Relaxed structures: Cu2ZrS3

In Cu2ZrS3, every S atom was replaced by O or Te. Each began in the structure of Cu2ZrS3, and the atoms and the lattice relaxed within its symmetry.

Cu2ZrS3 (P21/m), relaxed in r2SCAN+D3(BJ) (our DFT code):
{"group": "P2_1/m", "cell": {"a": 6.539, "b": 3.648, "c": 9.585, "beta": 96.82}, "sites": [["Cu", "2e", 0.084, 0.75, 0.4099], ["Cu", "2e", 0.4071, 0.25, 0.9186], ["S", "2e", 0.0623, 0.25, 0.8225], ["S", "2e", 0.27, 0.25, 0.5026], ["S", "2e", 0.4204, 0.25, 0.1623], ["Zr", "2e", 0.2491, 0.75, 0.7018]]}

Cu2ZrS3 (P21/m), relaxed in rVV10 (our DFT code):
{"group": "P2_1/m", "cell": {"a": 6.67, "b": 3.702, "c": 9.648, "beta": 97.18}, "sites": [["Cu", "2e", 0.0973, 0.75, 0.4056], ["Cu", "2e", 0.4051, 0.25, 0.9186], ["S", "2e", 0.0561, 0.25, 0.8261], ["S", "2e", 0.2739, 0.25, 0.506], ["S", "2e", 0.427, 0.25, 0.1668], ["Zr", "2e", 0.2386, 0.75, 0.7031]]}

Cu2ZrS3 (P21/m), relaxed in vdW-DF3-opt2 (Quantum ESPRESSO):
{"group": "P2_1/m", "cell": {"a": 6.522, "b": 3.644, "c": 9.559, "beta": 96.81}, "sites": [["Cu", "2e", 0.0804, 0.75, 0.4126], ["Cu", "2e", 0.4082, 0.25, 0.9178], ["S", "2e", 0.0588, 0.25, 0.824], ["S", "2e", 0.2762, 0.25, 0.503], ["S", "2e", 0.4153, 0.25, 0.1637], ["Zr", "2e", 0.2488, 0.75, 0.7028]]}

Cu2ZrS3 (P21/m), relaxed in LDA (SIESTA) (doubtful: it relaxed to a cell whose proportions differ from the given one's by over 8%):
{"group": "P2_1/m", "cell": {"a": 5.927, "b": 3.627, "c": 9.714, "beta": 92.91}, "sites": [["Cu", "2e", 0.0765, 0.75, 0.4195], ["Cu", "2e", 0.4445, 0.25, 0.9144], ["S", "2e", 0.104, 0.25, 0.7921], ["S", "2e", 0.3001, 0.25, 0.4794], ["S", "2e", 0.3466, 0.25, 0.1463], ["Zr", "2e", 0.3398, 0.75, 0.6868]]}

Cu2ZrO3 (P21/m), unstable to distortion according to a learned potential, relaxed in rVV10 (our DFT code):
{"group": "P2_1/m", "cell": {"a": 6.131, "b": 3.279, "c": 8.012, "beta": 102.92}, "sites": [["Cu", "2e", 0.3535, 0.75, 0.0699], ["Cu", "2e", 0.3939, 0.25, 0.3495], ["O", "2e", 0.1153, 0.25, 0.4281], ["O", "2e", 0.1386, 0.75, 0.8678], ["O", "2e", 0.4425, 0.25, 0.7186], ["Zr", "2e", 0.104, 0.25, 0.6998]]}

Cu2ZrTe3 (P21/m), relaxed in r2SCAN+D3(BJ) (our DFT code):
{"group": "P2_1/m", "cell": {"a": 7.555, "b": 3.981, "c": 10.57, "beta": 104.43}, "sites": [["Cu", "2e", 0.0434, 0.75, 0.4294], ["Cu", "2e", 0.4176, 0.25, 0.9134], ["Te", "2e", 0.0591, 0.25, 0.8288], ["Te", "2e", 0.275, 0.25, 0.5026], ["Te", "2e", 0.4076, 0.25, 0.1613], ["Zr", "2e", 0.2334, 0.75, 0.7054]]}

Cu2ZrTe3 (P21/m), relaxed in rVV10 (our DFT code):
{"group": "P2_1/m", "cell": {"a": 7.635, "b": 4.026, "c": 10.654, "beta": 104.21}, "sites": [["Cu", "2e", 0.0447, 0.75, 0.4286], ["Cu", "2e", 0.4165, 0.25, 0.9129], ["Te", "2e", 0.0547, 0.25, 0.8321], ["Te", "2e", 0.2805, 0.25, 0.5042], ["Te", "2e", 0.4064, 0.25, 0.1645], ["Zr", "2e", 0.2305, 0.75, 0.7063]]}

Cu2ZrTe3 (P21/m), relaxed in vdW-DF3-opt2 (Quantum ESPRESSO):
{"group": "P2_1/m", "cell": {"a": 7.541, "b": 3.957, "c": 10.503, "beta": 104.65}, "sites": [["Cu", "2e", 0.0437, 0.75, 0.4282], ["Cu", "2e", 0.4189, 0.25, 0.9144], ["Te", "2e", 0.0556, 0.25, 0.8342], ["Te", "2e", 0.281, 0.25, 0.5039], ["Te", "2e", 0.4032, 0.25, 0.1651], ["Zr", "2e", 0.2299, 0.75, 0.7064]]}

Cu2ZrTe3 (P21/m), relaxed in LDA (SIESTA):
{"group": "P2_1/m", "cell": {"a": 7.441, "b": 3.9, "c": 10.365, "beta": 104.94}, "sites": [["Cu", "2e", 0.0422, 0.75, 0.4294], ["Cu", "2e", 0.4247, 0.25, 0.9172], ["Te", "2e", 0.0565, 0.25, 0.8351], ["Te", "2e", 0.284, 0.25, 0.5031], ["Te", "2e", 0.3974, 0.25, 0.1659], ["Zr", "2e", 0.2322, 0.75, 0.7075]]}
